Relaxed structures: RbVOBr4

One point defect at a time was put into RbVOBr4: O vacancy; O interstitial. The perfect cell has 28 atoms. Its lattice was held, and the atoms relaxed.

RbVOBr4 (C2), relaxed in r2SCAN+D3(BJ)-ATM (our DFT code):
{"group": "C2", "cell": {"a": 12.344, "b": 4.552, "c": 7.458, "beta": 108.81}, "sites": [["Br", "4c", 0.1404, 0.5119, 0.3469], ["Br", "4c", 0.1495, 0.5069, 0.8028], ["O", "2b", 0, 0.0562, 0.5], ["Rb", "2a", 0, 0.0053, 0], ["V", "2b", 0, 0.4, 0.5]]}

RbVOBr4 (C2), relaxed in HSE06+D3 (VASP) (doubtful: it relaxed to a cell whose proportions differ from the given one's by over 8%):
{"group": "C2", "cell": {"a": 12.503, "b": 4.917, "c": 7.407, "beta": 109.73}, "sites": [["Br", "4c", 0.1366, 0.5075, 0.3476], ["Br", "4c", 0.1477, 0.5031, 0.8042], ["O", "2b", 0, 0.081, 0.5], ["Rb", "2a", 0, 0.9994, 0], ["V", "2b", 0, 0.3975, 0.5]]}

A neutral O vacancy in RbVOBr4 (C2), 28-atom cell, spin-polarized, relaxed in r2SCAN+D3(BJ) (our DFT code):
27
Lattice="0 9.0657 0 2.3319 -4.5328 -7.0752 -12.2962 0 0.1359" pbc="T T T"
Rb -3.419 -2.295 -6.888
Rb -9.919 4.566 -6.791
Br 0.022 -2.155 -5.693
Br -6.092 -0.361 -5.682
Br -6.117 4.689 -5.653
Br -0.008 2.234 -5.597
Br -9.07 2.177 -4.572
Br -9.033 -2.084 -4.49
Br -3.024 0.349 -4.452
Br -2.958 4.289 -4.522
V -4.982 -0.487 -3.47
O 1.166 0.105 -3.538
V 1.166 1.677 -3.538
O 1.166 4.928 -3.538
V -4.982 5.089 -3.47
V 1.166 6.491 -3.538
O -4.982 6.79 -3.47
Br -6.94 0.349 -2.487
Br -0.894 2.177 -2.367
Br -7.006 4.289 -2.417
Br -0.931 6.981 -2.449
Br -3.873 -0.361 -1.257
Br -9.956 2.234 -1.342
Br -3.848 4.689 -1.287
Br -9.986 6.91 -1.246
Rb -0.045 4.566 -0.148
Rb -6.546 6.771 -0.051

A neutral O vacancy in RbVOBr4 (C2), 28-atom cell, spin-polarized, relaxed in rVV10 (our DFT code):
27
Lattice="0 8.6965 0 2.3552 -4.3482 -7.1814 -12.3814 0 0.1503" pbc="T T T"
Rb -10.02 -4.314 -7.01
Rb -3.537 -2.186 -6.942
Br 0.007 -2.123 -5.771
Br -6.173 -0.138 -5.733
Br -0.021 2.214 -5.721
Br -6.176 4.453 -5.728
Br -2.972 0.287 -4.569
Br -9.102 2.207 -4.612
Br -2.97 4.049 -4.573
Br -9.065 -2.092 -4.538
O 1.178 0.126 -3.591
V 1.178 1.724 -3.591
O 1.178 4.541 -3.591
V 1.178 6.135 -3.591
V -5.013 -0.433 -3.516
V -5.013 4.767 -3.516
O -5.013 6.512 -3.516
Br -7.054 0.287 -2.462
Br -7.056 4.049 -2.458
Br -0.961 6.605 -2.493
Br -0.924 2.207 -2.419
Br -3.853 -0.138 -1.298
Br -10.005 2.214 -1.31
Br -3.85 4.453 -1.303
Br -10.033 6.573 -1.26
Rb -6.49 6.51 -0.09
Rb -0.006 4.383 -0.021

A neutral O vacancy in RbVOBr4 (C2), 28-atom cell, spin-polarized, relaxed in r2SCAN+D3(BJ)-ATM (our DFT code):
27
Lattice="0 9.1041 0 2.3336 -4.552 -7.0832 -12.3437 0 0.1234" pbc="T T T"
Rb -3.422 -2.307 -6.903
Rb -9.958 4.587 -6.798
Br 0.024 -2.158 -5.699
Br -6.109 -0.387 -5.697
Br -6.136 4.718 -5.669
Br -0.007 2.241 -5.599
Br -9.115 2.175 -4.59
Br -9.078 -2.082 -4.507
Br -3.05 0.354 -4.457
Br -2.981 4.306 -4.526
V -5.005 -0.5 -3.48
O 1.167 0.105 -3.542
V 1.167 1.677 -3.542
O 1.167 4.969 -3.542
V -5.005 5.114 -3.48
V 1.167 6.532 -3.542
O -5.005 6.814 -3.48
Br -6.96 0.354 -2.503
Br -0.932 7.022 -2.453
Br -0.895 2.175 -2.37
Br -7.029 4.306 -2.433
Br -10.003 2.241 -1.361
Br -3.901 -0.387 -1.263
Br -3.874 4.718 -1.291
Br -10.034 6.946 -1.261
Rb -0.052 4.587 -0.162
Rb -6.588 6.797 -0.057

A neutral O interstitial in RbVOBr4 (C2), 28-atom cell, relaxed in r2SCAN+D3(BJ) (our DFT code):
29
Lattice="0 9.0657 0 2.3319 -4.5328 -7.0752 -12.2962 0 0.1359" pbc="T T T"
Rb -3.801 -2.239 -6.928
Rb -9.702 -0.025 -6.745
Br 0.086 -2.203 -5.701
Br -6.104 0.049 -5.626
Br 0.005 2.321 -5.608
Br -6.191 4.539 -5.643
Br -2.938 4.436 -4.66
Br -2.88 0.101 -4.552
Br -8.976 -2.386 -4.497
Br -9.06 2.514 -4.495
O -5.035 2.45 -3.55
V -5.048 4.015 -3.608
V -4.99 -0.378 -3.472
O -4.986 -1.946 -3.45
O -11.024 0.31 -3.428
V -11.104 1.873 -3.384
O 0.969 4.886 -3.39
V -11.142 6.443 -3.349
O -0.226 7.194 -2.67
Br -7.091 0.151 -2.413
Br -0.89 2.322 -2.375
Br -7.023 4.511 -2.355
Br -1.719 6.192 -2.1
Br -3.838 4.623 -1.416
Br -3.884 0.141 -1.331
Br -9.945 2.295 -1.254
Br -9.862 6.835 -1.22
Rb -0.108 -0.084 -0.18
Rb -6.242 6.832 -0.057

A neutral O interstitial in RbVOBr4 (C2), 28-atom cell, relaxed in rVV10 (our DFT code):
29
Lattice="0 8.6965 0 2.3552 -4.3482 -7.1814 -12.3814 0 0.1503" pbc="T T T"
Rb -3.877 -2.15 -7.054
Rb -9.73 -0.009 -6.873
Br 0.076 -2.057 -5.79
Br -6.162 0.051 -5.718
Br -0.004 2.224 -5.699
Br -6.254 4.379 -5.741
Br -2.931 4.306 -4.697
Br -9.015 -2.277 -4.559
Br -2.867 0.073 -4.612
Br -9.081 2.426 -4.548
V -5.096 3.887 -3.673
O -5.079 2.293 -3.622
O -5.011 -1.965 -3.502
V -5.023 -0.366 -3.525
O -11.055 0.203 -3.498
V 1.149 6.235 -3.531
V -11.164 1.792 -3.44
O 0.979 4.646 -3.445
O -0.233 6.969 -2.681
Br -7.166 0.117 -2.459
Br -0.911 2.184 -2.428
Br -7.094 4.375 -2.395
Br -1.764 5.928 -2.059
Br -3.869 4.377 -1.38
Br -3.903 0.169 -1.343
Br -9.991 2.188 -1.265
Br -9.899 6.598 -1.224
Rb -0.11 -0.067 -0.141
Rb -6.237 6.566 -0.007

A neutral O interstitial in RbVOBr4 (C2), 28-atom cell, relaxed in r2SCAN+D3(BJ)-ATM (our DFT code):
29
Lattice="0 9.1041 0 2.3336 -4.552 -7.0832 -12.3437 0 0.1234" pbc="T T T"
Rb -3.817 -2.248 -6.928
Rb -9.74 -0.029 -6.771
Br 0.087 -2.208 -5.701
Br -6.215 4.549 -5.652
Br -6.129 0.056 -5.64
Br 0.009 2.32 -5.613
Br -2.959 4.441 -4.674
Br -2.904 0.116 -4.565
Br -9.02 -2.394 -4.509
Br -9.105 2.518 -4.51
O -5.055 2.457 -3.559
V -5.069 4.022 -3.618
O -5.01 -1.934 -3.462
V -5.013 -0.367 -3.484
O -11.073 0.308 -3.443
V -11.149 1.87 -3.4
O 0.971 4.917 -3.389
V -11.189 6.474 -3.361
O -0.23 7.219 -2.669
Br -7.114 0.165 -2.424
Br -0.888 2.329 -2.38
Br -7.046 4.516 -2.364
Br -1.727 6.216 -2.114
Br -3.859 4.649 -1.434
Br -3.905 0.144 -1.341
Br -9.991 2.292 -1.269
Br -9.91 6.873 -1.232
Rb -0.115 -0.083 -0.173
Rb -6.275 6.863 -0.081

A neutral O interstitial in RbVOBr4 (C2), 28-atom cell, relaxed in HSE06+D3 (VASP) (doubtful: it relaxed to a cell whose proportions differ from the given one's by over 8%):
29
Lattice="0 9.8344 0 2.3983 -4.9172 -7.0074 -12.502 0 0.1822" pbc="T T T"
Rb -3.724 -2.456 -6.83
Rb -9.786 -0.082 -6.597
Br 0.155 -2.414 -5.644
Br -6.124 0.032 -5.564
Br -6.266 4.9 -5.551
Br 0.036 2.559 -5.526
Br -3.029 4.759 -4.658
Br -2.947 0.101 -4.506
Br -9.26 2.64 -4.406
Br -9.163 -2.553 -4.346
O -5.084 2.801 -3.469
V -5.106 4.355 -3.545
O -5.047 -1.986 -3.412
V -5.032 -0.428 -3.43
O 1.012 5.405 -3.356
V 1.169 6.957 -3.429
O -11.28 0.469 -3.326
V -11.302 2.025 -3.288
O -0.241 7.66 -2.64
Br -7.107 0.172 -2.378
Br -0.843 2.546 -2.312
Br -7.082 4.836 -2.291
Br -1.729 6.679 -2.133
Br -3.904 5.106 -1.453
Br -3.934 0.09 -1.314
Br -10.126 2.464 -1.194
Br -10.1 7.397 -1.124
Rb -0.121 -0.07 -0.14
Rb -6.442 7.387 -0.104
